Relaxed structures: SiO2

Hydrostatic pressure was applied to SiO2. The atoms and the lattice relaxed at each pressure.

SiO2 (Cc), relaxed in r2SCAN (VASP):
{"group": "Cc", "cell": {"a": 5.077, "b": 8.609, "c": 8.271, "beta": 92.04}, "sites": [["O", "4a", 0.1094, 0.3291, 0.5246], ["O", "4a", 0.1352, 0.44, 0.8214], ["O", "4a", 0.2797, 0.2753, 0.2347], ["O", "4a", 0.2812, 0.1545, 0.7676], ["Si", "4a", 0.0746, 0.288, 0.7118], ["Si", "4a", 0.0772, 0.3765, 0.3375]]}

SiO2 (Cc), at 3 GPa, relaxed in r2SCAN (VASP):
{"group": "Cc", "cell": {"a": 4.966, "b": 8.163, "c": 7.955, "beta": 94.28}, "sites": [["O", "4a", 0.1143, 0.3278, 0.5252], ["O", "4a", 0.1554, 0.4077, 0.8436], ["O", "4a", 0.266, 0.2967, 0.2208], ["O", "4a", 0.2704, 0.1103, 0.7585], ["Si", "4a", 0.0727, 0.2625, 0.7109], ["Si", "4a", 0.0784, 0.4004, 0.3387]]}

SiO2 (Cc), at 3 GPa, relaxed in PBEsol (VASP):
{"group": "Cc", "cell": {"a": 4.968, "b": 8.191, "c": 7.998, "beta": 94.21}, "sites": [["O", "4a", 0.1181, 0.327, 0.5252], ["O", "4a", 0.1577, 0.409, 0.8435], ["O", "4a", 0.263, 0.2939, 0.2191], ["O", "4a", 0.2676, 0.1099, 0.7603], ["Si", "4a", 0.0726, 0.2638, 0.711], ["Si", "4a", 0.0782, 0.399, 0.3385]]}

SiO2 (Cc), at 6 GPa, relaxed in r2SCAN (VASP):
{"group": "Cc", "cell": {"a": 4.86, "b": 7.933, "c": 7.816, "beta": 95.61}, "sites": [["O", "4a", 0.1225, 0.3264, 0.5259], ["O", "4a", 0.1698, 0.3961, 0.8506], ["O", "4a", 0.2539, 0.3003, 0.2137], ["O", "4a", 0.2608, 0.0906, 0.758], ["Si", "4a", 0.0709, 0.2533, 0.7098], ["Si", "4a", 0.0793, 0.4087, 0.3397]]}

SiO2 (Cc), at 9 GPa, relaxed in r2SCAN (VASP):
{"group": "Cc", "cell": {"a": 4.764, "b": 7.776, "c": 7.731, "beta": 96.39}, "sites": [["O", "4a", 0.1307, 0.3255, 0.5263], ["O", "4a", 0.1797, 0.389, 0.8546], ["O", "4a", 0.2437, 0.301, 0.2091], ["O", "4a", 0.2534, 0.0777, 0.7586], ["Si", "4a", 0.0696, 0.2476, 0.7085], ["Si", "4a", 0.0801, 0.4137, 0.3406]]}
